Relaxed structures: Hf2RuZn

One point defect at a time was put into Hf2RuZn: Ru vacancy; Zn-on-Ru antisite; Hf vacancy. The perfect cell has 32 atoms. Its lattice was held, and the atoms relaxed.

Hf2RuZn (P4/mmm), relaxed in PBEsol (our DFT code):
{"group": "P4/mmm", "cell": {"a": 3.21, "c": 6.59}, "sites": [["Hf", "2g", 0, 0, 0.2432], ["Ru", "1c", 0.5, 0.5, 0], ["Zn", "1d", 0.5, 0.5, 0.5]]}

Hf2RuZn (P4/mmm), relaxed in GAM (VASP):
{"group": "P4/mmm", "cell": {"a": 3.257, "c": 6.684}, "sites": [["Hf", "2g", 0, 0, 0.2433], ["Ru", "1c", 0.5, 0.5, 0], ["Zn", "1d", 0.5, 0.5, 0.5]]}

Hf2RuZn (P4/mmm), relaxed in r2SCAN+SOC (our DFT code):
{"group": "P4/mmm", "cell": {"a": 3.231, "c": 6.621}, "sites": [["Hf", "2g", 0, 0, 0.2439], ["Ru", "1c", 0.5, 0.5, 0], ["Zn", "1d", 0.5, 0.5, 0.5]]}

A neutral Ru vacancy in Hf2RuZn (P4/mmm), 32-atom cell, relaxed in r2SCAN (our DFT code):
{"group": "I4/mmm", "cell": {"a": 9.137, "c": 13.275}, "sites": [["Hf", "16n", 0, 0.2453, 0.1187], ["Hf", "16n", 0, 0.251, 0.3783], ["Ru", "2b", 0, 0, 0.5], ["Ru", "4c", 0, 0.5, 0], ["Ru", "8h", 0.2496, 0.2496, 0.5], ["Zn", "4d", 0, 0.5, 0.25], ["Zn", "4e", 0, 0, 0.2485], ["Zn", "8f", 0.25, 0.25, 0.25]]}

A neutral Ru vacancy in Hf2RuZn (P4/mmm), 32-atom cell, relaxed in PBEsol (our DFT code):
{"group": "I4/mmm", "cell": {"a": 9.08, "c": 13.181}, "sites": [["Hf", "16n", 0, 0.2451, 0.1186], ["Hf", "16n", 0, 0.2513, 0.3785], ["Ru", "2b", 0, 0, 0.5], ["Ru", "4c", 0, 0.5, 0], ["Ru", "8h", 0.2496, 0.2496, 0.5], ["Zn", "4d", 0, 0.5, 0.25], ["Zn", "4e", 0, 0, 0.2495], ["Zn", "8f", 0.25, 0.25, 0.25]]}

A neutral Ru vacancy in Hf2RuZn (P4/mmm), 32-atom cell, relaxed in GAM (VASP):
{"group": "I4/mmm", "cell": {"a": 9.213, "c": 13.368}, "sites": [["Hf", "16n", 0, 0.242, 0.1175], ["Hf", "16n", 0, 0.2525, 0.3786], ["Ru", "2b", 0, 0, 0.5], ["Ru", "4c", 0, 0.5, 0], ["Ru", "8h", 0.2466, 0.2466, 0.5], ["Zn", "4d", 0, 0.5, 0.25], ["Zn", "4e", 0, 0, 0.2554], ["Zn", "8f", 0.25, 0.25, 0.25]]}

A neutral Ru vacancy in Hf2RuZn (P4/mmm), 32-atom cell, relaxed in r2SCAN+SOC (our DFT code):
{"group": "I4/mmm", "cell": {"a": 9.138, "c": 13.242}, "sites": [["Hf", "16n", 0, 0.2452, 0.1188], ["Hf", "16n", 0, 0.251, 0.3782], ["Ru", "2b", 0, 0, 0.5], ["Ru", "4c", 0, 0.5, 0], ["Ru", "8h", 0.2496, 0.2496, 0.5], ["Zn", "4d", 0, 0.5, 0.25], ["Zn", "4e", 0, 0, 0.2488], ["Zn", "8f", 0.25, 0.25, 0.25]]}

A neutral Zn-on-Ru antisite in Hf2RuZn (P4/mmm), 32-atom cell, relaxed in r2SCAN (our DFT code):
{"group": "I4/mmm", "cell": {"a": 9.137, "c": 13.275}, "sites": [["Hf", "16n", 0, 0.25, 0.3786], ["Hf", "16n", 0, 0.2515, 0.1228], ["Ru", "2b", 0, 0, 0.5], ["Ru", "4c", 0, 0.5, 0], ["Ru", "8h", 0.2488, 0.2488, 0], ["Zn", "2a", 0, 0, 0], ["Zn", "4d", 0, 0.5, 0.25], ["Zn", "4e", 0, 0, 0.2498], ["Zn", "8f", 0.25, 0.25, 0.25]]}

A neutral Zn-on-Ru antisite in Hf2RuZn (P4/mmm), 32-atom cell, relaxed in PBEsol (our DFT code):
{"group": "I4/mmm", "cell": {"a": 9.08, "c": 13.181}, "sites": [["Hf", "16n", 0, 0.25, 0.3788], ["Hf", "16n", 0, 0.2517, 0.1226], ["Ru", "2b", 0, 0, 0.5], ["Ru", "4c", 0, 0.5, 0], ["Ru", "8h", 0.2488, 0.2488, 0], ["Zn", "2a", 0, 0, 0], ["Zn", "4d", 0, 0.5, 0.25], ["Zn", "4e", 0, 0, 0.2496], ["Zn", "8f", 0.25, 0.25, 0.25]]}

A neutral Zn-on-Ru antisite in Hf2RuZn (P4/mmm), 32-atom cell, relaxed in GAM (VASP):
{"group": "I4/mmm", "cell": {"a": 9.213, "c": 13.368}, "sites": [["Hf", "16n", 0, 0.2501, 0.3787], ["Hf", "16n", 0, 0.2515, 0.1226], ["Ru", "2b", 0, 0, 0.5], ["Ru", "4c", 0, 0.5, 0], ["Ru", "8h", 0.2496, 0.2496, 0], ["Zn", "2a", 0, 0, 0], ["Zn", "4d", 0, 0.5, 0.25], ["Zn", "4e", 0, 0, 0.2507], ["Zn", "8f", 0.25, 0.25, 0.25]]}

A neutral Zn-on-Ru antisite in Hf2RuZn (P4/mmm), 32-atom cell, relaxed in r2SCAN+SOC (our DFT code):
{"group": "I4/mmm", "cell": {"a": 9.138, "c": 13.242}, "sites": [["Hf", "16n", 0, 0.25, 0.3784], ["Hf", "16n", 0, 0.2515, 0.1228], ["Ru", "2b", 0, 0, 0.5], ["Ru", "4c", 0, 0.5, 0], ["Ru", "8h", 0.2488, 0.2488, 0], ["Zn", "2a", 0, 0, 0], ["Zn", "4d", 0, 0.5, 0.25], ["Zn", "4e", 0, 0, 0.2498], ["Zn", "8f", 0.25, 0.25, 0.25]]}

A neutral Hf vacancy in Hf2RuZn (P4/mmm), 32-atom cell, relaxed in r2SCAN (our DFT code):
{"group": "I4mm", "cell": {"a": 9.137, "c": 13.275}, "sites": [["Hf", "2a", 0, 0, 0.3829], ["Hf", "2a", 0, 0, 0.6233], ["Hf", "2a", 0, 0, 0.8941], ["Hf", "4b", 0, 0.5, 0.1258], ["Hf", "4b", 0, 0.5, 0.3779], ["Hf", "8c", 0.2433, 0.2433, 0.1191], ["Hf", "8c", 0.2485, 0.2485, 0.3776], ["Ru", "8d", 0, 0.2495, 0.5035], ["Ru", "8d", 0, 0.2593, 0.9959], ["Zn", "8d", 0, 0.2322, 0.2456], ["Zn", "8d", 0, 0.2435, 0.751]]}

A neutral Hf vacancy in Hf2RuZn (P4/mmm), 32-atom cell, relaxed in PBEsol (our DFT code):
{"group": "I4mm", "cell": {"a": 9.08, "c": 13.181}, "sites": [["Hf", "2a", 0, 0, 0.3844], ["Hf", "2a", 0, 0, 0.6238], ["Hf", "2a", 0, 0, 0.8954], ["Hf", "4b", 0, 0.5, 0.1262], ["Hf", "4b", 0, 0.5, 0.3771], ["Hf", "8c", 0.2448, 0.2448, 0.119], ["Hf", "8c", 0.2481, 0.2481, 0.3776], ["Ru", "8d", 0, 0.2496, 0.5035], ["Ru", "8d", 0, 0.2592, 0.9968], ["Zn", "8d", 0, 0.2273, 0.243], ["Zn", "8d", 0, 0.2429, 0.7522]]}

A neutral Hf vacancy in Hf2RuZn (P4/mmm), 32-atom cell, relaxed in GAM (VASP):
{"group": "I4mm", "cell": {"a": 9.213, "c": 13.368}, "sites": [["Hf", "2a", 0, 0, 0.3855], ["Hf", "2a", 0, 0, 0.6236], ["Hf", "2a", 0, 0, 0.8902], ["Hf", "4b", 0, 0.5, 0.1251], ["Hf", "4b", 0, 0.5, 0.3777], ["Hf", "8c", 0.2467, 0.2467, 0.119], ["Hf", "8c", 0.2486, 0.2486, 0.378], ["Ru", "8d", 0, 0.2496, 0.5032], ["Ru", "8d", 0, 0.2572, 0.9976], ["Zn", "8d", 0, 0.2305, 0.2442], ["Zn", "8d", 0, 0.2448, 0.7514]]}

A neutral Hf vacancy in Hf2RuZn (P4/mmm), 32-atom cell, relaxed in r2SCAN+SOC (our DFT code):
{"group": "I4mm", "cell": {"a": 9.138, "c": 13.242}, "sites": [["Hf", "2a", 0, 0, 0.3829], ["Hf", "2a", 0, 0, 0.6235], ["Hf", "2a", 0, 0, 0.8936], ["Hf", "4b", 0, 0.5, 0.1258], ["Hf", "4b", 0, 0.5, 0.3778], ["Hf", "8c", 0.2433, 0.2433, 0.1192], ["Hf", "8c", 0.2486, 0.2486, 0.3775], ["Ru", "8d", 0, 0.2494, 0.5035], ["Ru", "8d", 0, 0.2592, 0.996], ["Zn", "8d", 0, 0.2321, 0.2455], ["Zn", "8d", 0, 0.2439, 0.751]]}
